Relaxed structures: TiIrNi2Ge2

In TiIrNi2Ge2, a fraction x of the Ti atoms was replaced by Hf. Every composition used one cell of 12 atoms with 2 of these sites, and the atoms and the lattice relaxed.

TiIrNi2Ge2 (P4mm), relaxed in r2SCAN (our DFT code):
{"group": "P4mm", "cell": {"a": 3.636, "c": 6.136}, "sites": [["Ge", "1a", 0, 0, 0.7507], ["Ge", "1b", 0.5, 0.5, 0.2479], ["Ir", "1a", 0, 0, 0.3513], ["Ni", "2c", 0, 0.5, 0.9969], ["Ti", "1b", 0.5, 0.5, 0.6564]]}

TiIrNi2Ge2 (P4mm), relaxed in optPBE-vdW (VASP):
{"group": "P4mm", "cell": {"a": 3.675, "c": 6.23}, "sites": [["Ge", "1a", 0, 0, 0.7499], ["Ge", "1b", 0.5, 0.5, 0.2492], ["Ir", "1a", 0, 0, 0.3526], ["Ni", "2c", 0, 0.5, 0.9963], ["Ti", "1b", 0.5, 0.5, 0.6557]]}

TiIrNi2Ge2 (P4mm), relaxed in r2SCAN+rVV10 (our DFT code):
{"group": "P4mm", "cell": {"a": 3.621, "c": 6.127}, "sites": [["Ge", "1a", 0, 0, 0.248], ["Ge", "1b", 0.5, 0.5, 0.7506], ["Ir", "1b", 0.5, 0.5, 0.3514], ["Ni", "2c", 0, 0.5, 0.997], ["Ti", "1a", 0, 0, 0.6559]]}

TiIrNi2Ge2 (P4mm), relaxed in HSE06 (our DFT code):
{"group": "P4mm", "cell": {"a": 3.569, "c": 6.31}, "sites": [["Ge", "1a", 0, 0, 0.7607], ["Ge", "1b", 0.5, 0.5, 0.2383], ["Ir", "1a", 0, 0, 0.3716], ["Ni", "2c", 0, 0.5, 0.9956], ["Ti", "1b", 0.5, 0.5, 0.6382]]}

HfTiIr2Ni4Ge4 (I4mm), unstable to distortion according to a learned potential, relaxed in PBEsol (our DFT code):
{"group": "I4mm", "cell": {"a": 5.144, "c": 12.42}, "sites": [["Ge", "2a", 0, 0, 0.1126], ["Ge", "2a", 0, 0, 0.6266], ["Ge", "4b", 0, 0.5, 0.3793], ["Hf", "2a", 0, 0, 0.3194], ["Ir", "4b", 0, 0.5, 0.1793], ["Ni", "8c", 0.2465, 0.2465, 0.4989], ["Ti", "2a", 0, 0, 0.8284]]}

HfTiIr2Ni4Ge4 (I4mm), unstable to distortion according to a learned potential, relaxed in optPBE-vdW (VASP):
{"group": "I4mm", "cell": {"a": 5.233, "c": 12.61}, "sites": [["Ge", "2a", 0, 0, 0.1115], ["Ge", "2a", 0, 0, 0.6276], ["Ge", "4b", 0, 0.5, 0.3793], ["Hf", "2a", 0, 0, 0.3183], ["Ir", "4b", 0, 0.5, 0.1807], ["Ni", "8c", 0.2458, 0.2458, 0.4984], ["Ti", "2a", 0, 0, 0.8289]]}

HfTiIr2Ni4Ge4 (I4mm), unstable to distortion according to a learned potential, relaxed in r2SCAN+rVV10 (our DFT code):
{"group": "I4mm", "cell": {"a": 5.165, "c": 12.373}, "sites": [["Ge", "2a", 0, 0, 0.1117], ["Ge", "2a", 0, 0, 0.6273], ["Ge", "4b", 0, 0.5, 0.3792], ["Hf", "2a", 0, 0, 0.3196], ["Ir", "4b", 0, 0.5, 0.1789], ["Ni", "8c", 0.246, 0.246, 0.4989], ["Ti", "2a", 0, 0, 0.8298]]}

HfTiIr2Ni4Ge4 (I4mm), unstable to distortion according to a learned potential, relaxed in HSE06 (our DFT code):
{"group": "I4mm", "cell": {"a": 5.107, "c": 12.713}, "sites": [["Ge", "2a", 0, 0, 0.1091], ["Ge", "2a", 0, 0, 0.6224], ["Ge", "4b", 0, 0.5, 0.3834], ["Hf", "2a", 0, 0, 0.3136], ["Ir", "4b", 0, 0.5, 0.1869], ["Ni", "8c", 0.2471, 0.2471, 0.4981], ["Ti", "2a", 0, 0, 0.8218]]}

HfIrNi2Ge2 (P4mm), relaxed in r2SCAN (our DFT code):
{"group": "P4mm", "cell": {"a": 3.68, "c": 6.307}, "sites": [["Ge", "1a", 0, 0, 0.229], ["Ge", "1b", 0.5, 0.5, 0.767], ["Hf", "1a", 0, 0, 0.6412], ["Ir", "1b", 0.5, 0.5, 0.3684], ["Ni", "2c", 0, 0.5, 0.9972]]}

HfIrNi2Ge2 (P4mm), relaxed in PBEsol (our DFT code):
{"group": "P4mm", "cell": {"a": 3.656, "c": 6.3}, "sites": [["Ge", "1a", 0, 0, 0.2307], ["Ge", "1b", 0.5, 0.5, 0.766], ["Hf", "1a", 0, 0, 0.6412], ["Ir", "1b", 0.5, 0.5, 0.3662], ["Ni", "2c", 0, 0.5, 0.9979]]}

HfIrNi2Ge2 (P4mm), relaxed in optPBE-vdW (VASP):
{"group": "P4mm", "cell": {"a": 3.712, "c": 6.424}, "sites": [["Ge", "1a", 0, 0, 0.2294], ["Ge", "1b", 0.5, 0.5, 0.7672], ["Hf", "1a", 0, 0, 0.6383], ["Ir", "1b", 0.5, 0.5, 0.3725], ["Ni", "2c", 0, 0.5, 0.9963]]}

HfIrNi2Ge2 (P4mm), relaxed in r2SCAN+rVV10 (our DFT code):
{"group": "P4mm", "cell": {"a": 3.667, "c": 6.287}, "sites": [["Ge", "1a", 0, 0, 0.7664], ["Ge", "1b", 0.5, 0.5, 0.2297], ["Hf", "1b", 0.5, 0.5, 0.6418], ["Ir", "1a", 0, 0, 0.367], ["Ni", "2c", 0, 0.5, 0.9975]]}

HfIrNi2Ge2 (P4mm), relaxed in HSE06 (our DFT code):
{"group": "P4mm", "cell": {"a": 3.643, "c": 6.42}, "sites": [["Ge", "1a", 0, 0, 0.7724], ["Ge", "1b", 0.5, 0.5, 0.225], ["Hf", "1b", 0.5, 0.5, 0.633], ["Ir", "1a", 0, 0, 0.3766], ["Ni", "2c", 0, 0.5, 0.9965]]}
